Relaxed structures: Pb4SnSSe4

Films of Pb4SnSSe4 with (11-20) faces were cut to different thicknesses. Each has the bulk's composition, and bare surfaces. The in-plane lattice was held at the bulk's, and all atoms relaxed.

The (11-20) surface of Pb4SnSSe4 (R3m), 4.3 Å film, relaxed in HSE06:
20
Lattice="17.8118 0.0076 0 -1.0458 7.3905 0 0 0 15.132" pbc="T T F"
Pb 14.2 0.807 6.465
Pb 6.738 2.218 6.539
Sn 17.141 3.956 6.547
Pb 9.957 5.192 6.533
Pb 2.469 6.655 6.552
Se 1.499 1.397 6.751
Se 12.212 2.899 6.832
Se 4.718 4.336 6.798
Se 7.937 7.301 6.809
S 15.341 5.929 7.057
S 15.864 2.234 8.075
Se 5.241 0.64 8.334
Se 8.46 3.606 8.323
Se 11.69 6.594 8.3
Se 0.976 5.092 8.381
Sn 17.663 0.26 8.585
Pb 10.48 1.497 8.599
Pb 2.992 2.96 8.58
Pb 6.215 5.913 8.593
Pb 13.677 4.503 8.667

The (11-20) surface of Pb4SnSSe4 (R3m), 4.3 Å film, relaxed in PBEsol:
20
Lattice="17.5826 0.0028 0 -1.0343 7.3093 0 0 0 15.132" pbc="T T F"
Pb 14.087 0.703 6.513
Pb 6.694 2.173 6.589
Sn 16.994 3.779 6.563
Pb 9.87 5.073 6.576
Pb 2.481 6.584 6.585
Se 1.411 1.479 6.719
Se 4.597 4.369 6.726
Se 7.781 7.269 6.728
Se 12.008 2.885 6.778
S 15.092 5.901 6.987
S 15.609 2.247 8.145
Se 5.114 0.715 8.406
Se 8.299 3.615 8.404
Se 0.894 5.134 8.413
Se 11.491 6.54 8.354
Pb 2.998 2.929 8.547
Pb 6.177 5.828 8.543
Sn 17.511 0.125 8.569
Pb 10.387 1.418 8.556
Pb 13.57 4.357 8.619

The (11-20) surface of Pb4SnSSe4 (R3m), 4.3 Å film, relaxed in r2SCAN:
20
Lattice="17.8039 0.002 0 -1.0477 7.4037 0 0 0 15.132" pbc="T T F"
Pb 14.19 0.804 6.447
Pb 6.733 2.221 6.519
Sn 17.124 3.97 6.532
Pb 9.95 5.203 6.515
Pb 2.466 6.662 6.535
Se 1.502 1.39 6.76
Se 12.209 2.9 6.84
Se 4.719 4.337 6.811
Se 7.935 7.31 6.823
S 15.333 5.935 7.069
S 15.856 2.233 8.063
Se 5.243 0.635 8.321
Se 8.458 3.608 8.309
Se 11.685 6.601 8.292
Se 0.978 5.092 8.372
Sn 17.648 0.269 8.6
Pb 10.474 1.501 8.617
Pb 2.99 2.961 8.597
Pb 6.209 5.922 8.613
Pb 13.666 4.506 8.685

The (11-20) surface of Pb4SnSSe4 (R3m), 6.4 Å film, relaxed in HSE06:
30
Lattice="17.8118 0.0076 0 -1.0458 7.3905 0 0 0 17.264" pbc="T T F"
Se 12.287 2.805 6.494
Se 4.827 4.279 6.542
Pb 2.382 6.775 6.55
Se 8.043 7.263 6.542
Pb 14.169 0.987 6.621
Se 1.597 1.263 6.587
Pb 6.607 2.349 6.589
Sn 16.981 3.927 6.643
Pb 9.836 5.351 6.598
S 15.433 5.748 6.722
Se 5.18 0.676 8.632
Pb 10.546 1.48 8.632
S 15.805 2.31 8.632
Pb 3.075 2.935 8.632
Se 8.402 3.652 8.632
Pb 13.669 4.425 8.632
Se 0.942 5.147 8.632
Pb 6.285 5.899 8.632
Se 11.64 6.671 8.632
Sn -1.041 7.378 8.632
S 15.433 5.748 10.542
Pb 14.169 0.987 10.643
Sn 16.981 3.927 10.621
Se 1.597 1.263 10.677
Pb 6.607 2.349 10.675
Se 4.827 4.279 10.722
Pb 9.836 5.351 10.666
Pb 2.382 6.775 10.714
Se 8.043 7.263 10.722
Se 12.287 2.805 10.77

The (11-20) surface of Pb4SnSSe4 (R3m), 6.4 Å film, relaxed in PBEsol:
30
Lattice="17.5826 0.0028 0 -1.0343 7.3093 0 0 0 17.264" pbc="T T F"
Se 12.113 2.788 6.516
Pb 14.022 0.963 6.641
Se 1.541 1.264 6.612
Pb 6.524 2.285 6.607
Se 4.742 4.248 6.559
Pb 9.727 5.257 6.632
Pb 2.368 6.684 6.551
Se 7.924 7.194 6.562
Sn 16.795 3.864 6.655
S 15.229 5.709 6.749
Sn 17.565 0.003 8.632
Se 5.093 0.657 8.632
Pb 10.405 1.471 8.632
S 15.63 2.264 8.632
Pb 3.017 2.92 8.632
Se 8.278 3.595 8.632
Pb 13.493 4.377 8.632
Se 0.935 5.102 8.632
Pb 6.192 5.843 8.632
Se 11.504 6.598 8.632
S 15.229 5.709 10.515
Pb 14.022 0.963 10.623
Sn 16.795 3.864 10.609
Pb 9.727 5.257 10.632
Se 1.541 1.264 10.652
Pb 6.524 2.285 10.657
Se 12.113 2.788 10.748
Se 4.742 4.248 10.705
Pb 2.368 6.684 10.713
Se 7.924 7.194 10.702

The (11-20) surface of Pb4SnSSe4 (R3m), 6.4 Å film, relaxed in r2SCAN:
30
Lattice="17.8039 0.002 0 -1.0477 7.4037 0 0 0 17.264" pbc="T T F"
Se 12.284 2.803 6.493
Se 4.817 4.282 6.541
Pb 2.383 6.78 6.539
Se 8.036 7.27 6.543
Pb 14.182 0.986 6.618
Se 1.584 1.258 6.591
Pb 6.602 2.341 6.582
Sn 16.976 3.938 6.628
Pb 9.836 5.349 6.596
S 15.419 5.762 6.728
Sn 17.8 0.002 8.632
Se 5.173 0.671 8.632
Pb 10.537 1.484 8.632
S 15.82 2.316 8.632
Pb 3.058 2.948 8.632
Se 8.395 3.649 8.632
Pb 13.653 4.433 8.632
Se 0.939 5.157 8.632
Pb 6.272 5.912 8.632
Se 11.641 6.68 8.632
S 15.419 5.762 10.536
Pb 14.182 0.986 10.646
Sn 16.976 3.938 10.636
Se 1.584 1.258 10.673
Pb 6.602 2.341 10.682
Se 4.817 4.282 10.723
Pb 9.836 5.349 10.668
Pb 2.383 6.78 10.725
Se 8.036 7.27 10.721
Se 12.284 2.803 10.771

The (11-20) surface of Pb4SnSSe4 (R3m), 8.5 Å film, relaxed in HSE06:
40
Lattice="17.8118 0.0076 0 -1.0458 7.3905 0 0 0 19.396" pbc="T T F"
Pb 14.155 0.827 6.328
Sn 17.095 3.962 6.417
Pb 9.912 5.225 6.44
Pb 2.471 6.731 6.413
Pb 6.709 2.271 6.465
Se 4.729 4.349 6.541
Se 7.952 7.318 6.548
Se 1.483 1.378 6.559
Se 12.224 2.913 6.589
S 15.336 5.883 6.79
S 15.834 2.208 7.957
Se 0.997 5.156 8.245
Se 11.682 6.579 8.235
Se 5.23 0.674 8.3
Se 8.455 3.624 8.299
Sn 17.694 0.158 8.372
Pb 10.519 1.454 8.412
Pb 3.022 2.976 8.401
Pb 6.25 5.9 8.396
Pb 13.722 4.403 8.487
Pb 14.245 0.708 10.909
Pb 6.773 2.205 11
Sn 17.171 3.853 11.024
Pb 9.996 5.149 10.984
Pb 2.499 6.672 10.995
Se 4.707 4.37 11.096
Se 7.932 7.319 11.097
Se 1.52 1.46 11.151
Se 12.205 2.884 11.161
S 15.311 5.903 11.439
S 15.859 2.187 12.606
Se 8.475 3.623 12.848
Se 0.96 5.073 12.837
Se 11.701 6.608 12.807
Se 5.252 0.654 12.855
Pb 6.186 5.966 12.931
Sn 17.618 0.267 12.979
Pb 10.435 1.53 12.956
Pb 2.994 3.036 12.983
Pb 13.632 4.522 13.068

The (11-20) surface of Pb4SnSSe4 (R3m), 8.5 Å film, relaxed in PBEsol:
40
Lattice="17.5826 0.0028 0 -1.0343 7.3093 0 0 0 19.396" pbc="T T F"
Pb 14.036 0.785 6.512
Se 4.642 4.342 6.521
Pb 9.801 5.132 6.548
Pb 2.46 6.652 6.536
Se 7.822 7.266 6.529
Se 1.42 1.398 6.607
Pb 6.654 2.232 6.577
Se 12.056 2.896 6.589
Sn 16.889 3.812 6.606
S 15.124 5.825 6.832
S 15.605 2.183 8.252
Se 5.144 0.702 8.441
Pb 10.392 1.44 8.425
Pb 3.014 2.945 8.425
Se 8.317 3.61 8.447
Se 0.963 5.13 8.406
Pb 6.18 5.84 8.405
Se 11.487 6.517 8.375
Sn 17.509 0.075 8.472
Pb 13.549 4.344 8.543
Pb 14.066 0.689 10.853
Sn 16.992 3.73 10.924
Se 7.8 7.265 10.949
Se 1.48 1.475 10.99
Pb 6.697 2.185 10.991
Se 12.005 2.862 11.021
Se 4.627 4.356 10.955
Pb 9.875 5.094 10.971
Pb 2.497 6.6 10.971
S 15.088 5.837 11.144
S 15.642 2.17 12.564
Sn 17.406 0.157 12.79
Pb 10.318 1.477 12.848
Se 0.902 5.053 12.789
Pb 6.137 5.887 12.819
Se 11.539 6.551 12.807
Se 5.159 0.687 12.875
Pb 2.977 2.997 12.86
Se 8.339 3.611 12.867
Pb 13.519 4.439 12.884

The (11-20) surface of Pb4SnSSe4 (R3m), 8.5 Å film, relaxed in r2SCAN:
40
Lattice="17.8039 0.002 0 -1.0477 7.4037 0 0 0 19.396" pbc="T T F"
Pb 14.145 0.821 6.314
Sn 17.08 3.971 6.404
Pb 9.905 5.228 6.427
Pb 2.472 6.749 6.396
Pb 6.704 2.273 6.452
Se 1.48 1.375 6.579
Se 12.225 2.917 6.622
Se 4.723 4.352 6.56
Se 7.95 7.327 6.566
S 15.325 5.89 6.808
S 15.828 2.202 7.95
Se 0.999 5.164 8.228
Se 11.679 6.58 8.228
Se 5.23 0.672 8.295
Se 8.452 3.623 8.294
Sn 17.676 0.159 8.393
Pb 10.514 1.452 8.441
Pb 3.014 2.983 8.426
Pb 6.244 5.909 8.419
Pb 13.722 4.411 8.527
Pb 14.246 0.709 10.869
Pb 6.768 2.207 10.977
Sn 17.152 3.861 11.003
Pb 9.99 5.154 10.955
Pb 2.49 6.685 10.97
Se 4.706 4.374 11.101
Se 7.928 7.325 11.102
Se 1.523 1.462 11.168
Se 12.203 2.878 11.168
S 15.304 5.904 11.446
S 15.849 2.188 12.588
Se 5.247 0.65 12.836
Se 8.473 3.625 12.83
Se 0.956 5.077 12.817
Se 11.702 6.619 12.774
Pb 6.18 5.975 12.944
Sn 17.604 0.269 12.992
Pb 10.429 1.526 12.969
Pb 2.996 3.047 13
Pb 13.621 4.523 13.082
